Relaxed structures: InGaNAs

One point defect at a time was put into InGaNAs: As-on-Ga antisite; In vacancy; As-on-In antisite. The perfect cell has 28 atoms. Its lattice was held, and the atoms relaxed.

A neutral As-on-Ga antisite in InGaNAs (R3m), 28-atom cell, relaxed in PBE:
{"group": "R3", "cell": {"a": 10.08, "c": 18.753}, "sites": [["As", "3a", 0, 0, 0.0878], ["As", "3a", 0, 0, 0.7], ["As", "9b", 0.0529, 0.2402, 0.3669], ["As", "9b", 0.1411, 0.713, 0.6997], ["Ga", "9b", 0.0462, 0.2375, 0.7539], ["Ga", "9b", 0.1492, 0.7194, 0.0878], ["In", "3a", 0, 0, 0.5578], ["In", "9b", 0.0481, 0.2437, 0.2251], ["In", "9b", 0.1423, 0.7138, 0.5548], ["N", "3a", 0, 0, 0.19], ["N", "9b", 0.0473, 0.2374, 0.8582], ["N", "9b", 0.1453, 0.7161, 0.1918]]}

A neutral In vacancy in InGaNAs (R3m), 28-atom cell, relaxed in PBE:
{"group": "R3", "cell": {"a": 10.08, "c": 18.753}, "sites": [["As", "3a", 0, 0, 0.1126], ["As", "9b", 0.0474, 0.2386, 0.7962], ["As", "9b", 0.1472, 0.7209, 0.1276], ["Ga", "3a", 0, 0, 0.5182], ["Ga", "9b", 0.0424, 0.2225, 0.1836], ["Ga", "9b", 0.1418, 0.7155, 0.5201], ["In", "9b", 0.0448, 0.2358, 0.6526], ["In", "9b", 0.1391, 0.7082, 0.9866], ["N", "3a", 0, 0, 0.6208], ["N", "9b", 0.0404, 0.2342, 0.2867], ["N", "9b", 0.1091, 0.7245, 0.6172]]}

A neutral As-on-In antisite in InGaNAs (R3m), 28-atom cell, relaxed in PBE:
{"group": "R3", "cell": {"a": 10.08, "c": 18.753}, "sites": [["As", "3a", 0, 0, 0.1211], ["As", "3a", 0, 0, 0.9819], ["As", "9b", 0.0476, 0.237, 0.7964], ["As", "9b", 0.1418, 0.7127, 0.13], ["Ga", "3a", 0, 0, 0.5154], ["Ga", "9b", 0.0472, 0.2374, 0.1794], ["Ga", "9b", 0.1438, 0.7147, 0.5164], ["In", "9b", 0.0449, 0.2364, 0.6541], ["In", "9b", 0.1427, 0.7123, 0.9876], ["N", "3a", 0, 0, 0.6201], ["N", "9b", 0.0454, 0.2348, 0.2846], ["N", "9b", 0.1407, 0.7156, 0.622]]}
